Relaxed structures: RuFe3Al4

In RuFe3Al4, every Al atom was replaced by Zn, Ga or Cd. Each began in the structure of RuFe3Al4, and the atoms and the lattice relaxed within its symmetry.

RuFe3Al4 (P4/mmm), spin-polarized, unstable to distortion according to a learned potential, relaxed in vdW-DF2 (VASP):
{"group": "P4/mmm", "cell": {"a": 2.962, "c": 11.718}, "sites": [["Al", "2h", 0.5, 0.5, 0.1217], ["Al", "2h", 0.5, 0.5, 0.3657], ["Fe", "1a", 0, 0, 0], ["Fe", "2g", 0, 0, 0.2417], ["Ru", "1b", 0, 0, 0.5]]}

RuFe3Al4 (P4/mmm), spin-polarized, unstable to distortion according to a learned potential, relaxed in r2SCAN (VASP) (doubtful):
{"group": "P4/mmm", "cell": {"a": 3.058, "c": 10.885}, "sites": [["Al", "2h", 0.5, 0.5, 0.1223], ["Al", "2h", 0.5, 0.5, 0.3727], ["Fe", "1a", 0, 0, 0], ["Fe", "2g", 0, 0, 0.2383], ["Ru", "1b", 0, 0, 0.5]]}

RuFe3Al4 (P4/mmm), spin-polarized, unstable to distortion according to a learned potential, relaxed in HSE06 (our DFT code) (doubtful):
{"group": "P4/mmm", "cell": {"a": 3.11, "c": 11.127}, "sites": [["Al", "2h", 0.5, 0.5, 0.1259], ["Al", "2h", 0.5, 0.5, 0.3785], ["Fe", "1a", 0, 0, 0], ["Fe", "2g", 0, 0, 0.2451], ["Ru", "1b", 0, 0, 0.5]]}

RuFe3Zn4 (P4/mmm), spin-polarized, unstable to distortion according to a learned potential, relaxed in vdW-DF2 (VASP):
{"group": "P4/mmm", "cell": {"a": 3.208, "c": 11.032}, "sites": [["Fe", "1a", 0, 0, 0], ["Fe", "2g", 0, 0, 0.2433], ["Ru", "1b", 0, 0, 0.5], ["Zn", "2h", 0.5, 0.5, 0.1224], ["Zn", "2h", 0.5, 0.5, 0.371]]}

RuFe3Zn4 (P4/mmm), spin-polarized, unstable to distortion according to a learned potential, relaxed in r2SCAN (VASP):
{"group": "P4/mmm", "cell": {"a": 3.09, "c": 10.841}, "sites": [["Fe", "1a", 0, 0, 0], ["Fe", "2g", 0, 0, 0.2465], ["Ru", "1b", 0, 0, 0.5], ["Zn", "2h", 0.5, 0.5, 0.1226], ["Zn", "2h", 0.5, 0.5, 0.3734]]}

RuFe3Ga4 (P4/mmm), spin-polarized, unstable to distortion according to a learned potential, relaxed in vdW-DF2 (VASP):
{"group": "P4/mmm", "cell": {"a": 3.031, "c": 11.838}, "sites": [["Fe", "1a", 0, 0, 0], ["Fe", "2g", 0, 0, 0.2401], ["Ga", "2h", 0.5, 0.5, 0.1225], ["Ga", "2h", 0.5, 0.5, 0.3663], ["Ru", "1b", 0, 0, 0.5]]}

RuFe3Ga4 (P4/mmm), spin-polarized, unstable to distortion according to a learned potential, relaxed in r2SCAN (VASP) (doubtful):
{"group": "P4/mmm", "cell": {"a": 3.102, "c": 10.8}, "sites": [["Fe", "1a", 0, 0, 0], ["Fe", "2g", 0, 0, 0.2392], ["Ga", "2h", 0.5, 0.5, 0.1227], ["Ga", "2h", 0.5, 0.5, 0.3711], ["Ru", "1b", 0, 0, 0.5]]}

RuFe3Ga4 (P4/mmm), spin-polarized, unstable to distortion according to a learned potential, relaxed in HSE06 (our DFT code) (doubtful):
{"group": "P4/mmm", "cell": {"a": 3.17, "c": 11.007}, "sites": [["Fe", "1a", 0, 0, 0], ["Fe", "2g", 0, 0, 0.2453], ["Ga", "2h", 0.5, 0.5, 0.1264], ["Ga", "2h", 0.5, 0.5, 0.3779], ["Ru", "1b", 0, 0, 0.5]]}

RuFe3Cd4 (P4/mmm), spin-polarized, unstable to distortion according to a learned potential, relaxed in r2SCAN (VASP):
{"group": "P4/mmm", "cell": {"a": 3.415, "c": 11.352}, "sites": [["Cd", "2h", 0.5, 0.5, 0.1244], ["Cd", "2h", 0.5, 0.5, 0.3742], ["Fe", "1a", 0, 0, 0], ["Fe", "2g", 0, 0, 0.2485], ["Ru", "1b", 0, 0, 0.5]]}

RuFe3Zn4 (P4/mmm), held on the lattice of RuFe3Al4, spin-polarized, relaxed in PBEsol (our DFT code):
{"group": "P4/mmm", "cell": {"a": 2.891, "c": 11.465}, "sites": [["Fe", "1a", 0, 0, 0], ["Fe", "2g", 0, 0, 0.2416], ["Ru", "1b", 0, 0, 0.5], ["Zn", "2h", 0.5, 0.5, 0.1205], ["Zn", "2h", 0.5, 0.5, 0.3673]]}

RuFe3Zn4 (P4/mmm), held on the lattice of RuFe3Al4, spin-polarized, relaxed in vdW-DF2 (VASP):
{"group": "P4/mmm", "cell": {"a": 2.962, "c": 11.721}, "sites": [["Fe", "1a", 0, 0, 0], ["Fe", "2g", 0, 0, 0.2404], ["Ru", "1b", 0, 0, 0.5], ["Zn", "2h", 0.5, 0.5, 0.1201], ["Zn", "2h", 0.5, 0.5, 0.3663]]}

RuFe3Zn4 (P4/mmm), held on the lattice of RuFe3Al4, spin-polarized, relaxed in r2SCAN (VASP) (doubtful):
{"group": "P4/mmm", "cell": {"a": 3.019, "c": 11.001}, "sites": [["Fe", "1a", 0, 0, 0], ["Fe", "2g", 0, 0, 0.2451], ["Ru", "1b", 0, 0, 0.5], ["Zn", "2h", 0.5, 0.5, 0.1218], ["Zn", "2h", 0.5, 0.5, 0.3718]]}
